Computed properties of AuInNF (R3m)

AuInNF was derived from CuInNF (R3m; itself made from CdO by substitution) by replacing Cu by Au.

PBE+D3(BJ): plane-wave DFT (VASP), gave the structure

Computing times, on virtual CPUs of a shared server
Method | k-points | One run
PBE+D3(BJ) (VASP) | 12×12×12 | 2.3 min on 1 CPU
TPSS (VASP) | 12×12×12 | 7.2 min on 4 CPUs
One run is the wall time to compute the 4-atom cell from scratch, at fixed geometry with those k-points, plus any analysis of its bands, orbitals and charges, which differs between methods.

A machine-learned potential finds that this structure, once disturbed, distorts and gains at least 335 meV per atom. The density of states is a broadened average over interpolated bands, and can be 20% or more from the value at the Fermi level itself. The Fermi velocity is from interpolated bands, which at times puts it 10 to 20% too low.

The crystal is trigonal, R3m (No. 160, hexagonal axes), with a = 3.341 Å, c = 19.079 Å. Its sites are N 3a (0, 0, 0.2694); F 3a (0, 0, 0.7263); Au 3a (0, 0, 0.5166); In 3a (0, 0, 0.9877).

Property | PBE+D3(BJ)
Formation energy (eV/atom) | −0.097
Volume per atom (Å³) | 15.37
Density of states at E_F (states/eV per atom) | 0.33
Mean Fermi velocity (10⁵ m/s) | 1.8

It has no band gap in PBE+D3(BJ), and the states at the Fermi level are mainly N p and Au d.